Relaxed structures: KB3S5

In KB3S5, one B atom in 12 (site 2 of 3) was replaced by Al or Ga. All runs used one cell of 36 atoms, in which the atoms and the lattice relaxed.

Al substituting for B (site 2 of 3) in KB3S5 (P1), 1 in 12, relaxed in r2SCAN (VASP):
36
Lattice="6.2816 1.2853 -6.3407 1.389 -7.1508 7.1638 -7.6359 -3.7774 -6.2838" pbc="T T T"
B 0.694 -1.576 -9.666
S -1.167 -1.947 -9.321
S 0.503 -4.619 -8.131
B 0.021 -6.355 -7.962
S 1.56 -1.336 -7.927
S -1.705 -6.649 -7.345
K -2.234 -3.425 -6.226
K 0.015 -9.169 -5.425
S -4.908 -4.395 -4.353
S 0.584 -4.147 -4.33
S -0.432 -1.327 -4.318
S 4.762 -1.861 -3.97
S -3.622 -7.15 -3.873
S 2.414 -7.3 -3.751
B -4.746 -5.861 -3.299
B 3.725 -0.547 -3.327
B -0.305 -2.891 -3.197
Al 1.458 -5.531 -2.844
S -2.057 -3.574 -2.814
B 4.921 -3.286 -2.667
B -3.482 -8.518 -2.5
B -3.025 -2.237 -2.169
S 3.148 -3.835 -1.964
S -5.235 -9.06 -1.896
B 2.181 -2.343 -1.726
S 2.835 -0.638 -1.736
B -0.659 -7.671 -1.539
S 0.424 -2.572 -1.386
S 5.145 -6.35 -1.193
S -0.01 -6.008 -1.194
S -2.411 -7.973 -0.979
K -3.025 -5.004 0.052
K 2.251 -5.824 1.043
S -0.629 -5.927 2.562
S 4.922 -6.235 2.78
B -0.246 -7.377 3.575

Al substituting for B (site 2 of 3) in KB3S5 (P1), 1 in 12, relaxed in PBEsol (VASP):
36
Lattice="6.2468 1.2974 -6.2932 1.3761 -7.1264 7.1237 -7.5846 -3.7309 -6.2112" pbc="T T T"
B 0.698 -1.537 -9.575
S -1.157 -1.92 -9.238
S 0.5 -4.538 -8.039
B 0.028 -6.276 -7.864
S 1.544 -1.296 -7.839
S -1.691 -6.573 -7.235
K -2.232 -3.367 -6.169
K 0.02 -9.076 -5.358
S -4.859 -4.349 -4.308
S 0.578 -4.12 -4.307
S -0.412 -1.315 -4.279
S 4.753 -1.839 -3.934
S -3.579 -7.095 -3.813
S 2.415 -7.254 -3.705
B 3.706 -0.53 -3.304
B -4.706 -5.81 -3.248
B -0.299 -2.872 -3.164
Al 1.449 -5.485 -2.794
S -2.049 -3.553 -2.786
B 4.901 -3.252 -2.631
B -3.454 -8.455 -2.445
B -3.008 -2.209 -2.138
S -5.206 -9.001 -1.861
S 3.144 -3.805 -1.937
B 2.168 -2.322 -1.703
S 2.788 -0.607 -1.728
B -0.659 -7.621 -1.486
S 0.414 -2.586 -1.356
S 5.107 -6.283 -1.157
S -0.032 -5.951 -1.146
S -2.405 -7.927 -0.914
K -3.026 -4.962 0.068
K 2.234 -5.782 1.054
S -0.611 -5.894 2.546
S 4.907 -6.196 2.761
B -0.239 -7.338 3.568

Ga substituting for B (site 2 of 3) in KB3S5 (P1), 1 in 12, relaxed in r2SCAN (VASP):
36
Lattice="6.5091 1.2371 -6.2145 1.1088 -7.0906 6.6557 -7.6706 -4.2996 -6.0179" pbc="T T T"
B 0.811 -1.985 -9.331
S -1.011 -2.442 -8.874
S 0.68 -5.126 -7.868
S 1.764 -1.56 -7.683
S -1.568 -7.175 -7.198
K -2.248 -4.029 -6.068
K -0.067 -9.934 -5.579
S 0.515 -4.272 -4.346
S -0.407 -1.454 -4.214
S -4.963 -4.715 -4.142
S 2.053 -7.705 -4.038
S 4.951 -1.781 -4.048
S -3.733 -7.495 -3.866
B 3.851 -0.535 -3.368
B -4.823 -6.241 -3.172
Ga 0.864 -6.097 -3.193
B -0.308 -3.033 -3.109
B 5.067 -3.261 -2.791
S -2.056 -3.718 -2.71
B -3.632 -8.96 -2.598
S 3.323 -3.866 -2.25
S -5.394 -9.512 -2.063
B -3.055 -2.395 -2.084
B 2.324 -2.466 -1.857
S 2.849 -0.719 -1.853
B -0.867 -8.159 -1.611
B -6.365 -8.102 -1.61
S 5.056 -6.495 -1.51
S -0.343 -6.431 -1.365
S 0.584 -2.818 -1.38
S -2.583 -8.528 -1.015
K -3.152 -5.346 0.126
K 2.156 -5.642 0.542
S 4.818 -6.083 2.335
S -0.667 -5.857 2.293
B -0.463 -7.418 3.198

Ga substituting for B (site 2 of 3) in KB3S5 (P1), 1 in 12, relaxed in PBEsol (VASP):
36
Lattice="6.4469 1.2405 -6.1704 1.1318 -7.062 6.6532 -7.6119 -4.2049 -5.9695" pbc="T T T"
B 0.8 -1.919 -9.258
S -1.02 -2.377 -8.82
S 0.658 -5.014 -7.784
B 0.137 -6.755 -7.728
S 1.726 -1.506 -7.604
S -1.575 -7.067 -7.101
K -2.23 -3.933 -6.026
K -0.048 -9.794 -5.494
S 0.519 -4.217 -4.321
S -0.386 -1.428 -4.184
S -4.909 -4.638 -4.112
S 2.092 -7.628 -3.968
S 4.923 -1.771 -4.004
S -3.679 -7.407 -3.806
B 3.818 -0.528 -3.332
B -4.775 -6.154 -3.128
Ga 0.917 -6.008 -3.126
B -0.302 -2.997 -3.08
S -2.048 -3.682 -2.694
B 5.03 -3.24 -2.749
B -3.583 -8.853 -2.531
S 3.288 -3.853 -2.226
B -3.033 -2.35 -2.058
S -5.341 -9.411 -2.008
B 2.297 -2.447 -1.821
S 2.81 -0.698 -1.822
B -0.839 -8.056 -1.555
S 5.031 -6.417 -1.449
S -0.319 -6.329 -1.31
S 0.559 -2.8 -1.346
S -2.553 -8.418 -0.949
K -3.117 -5.261 0.133
K 2.17 -5.6 0.576
S -0.631 -5.817 2.291
S 4.816 -6.055 2.359
B -0.425 -7.364 3.214
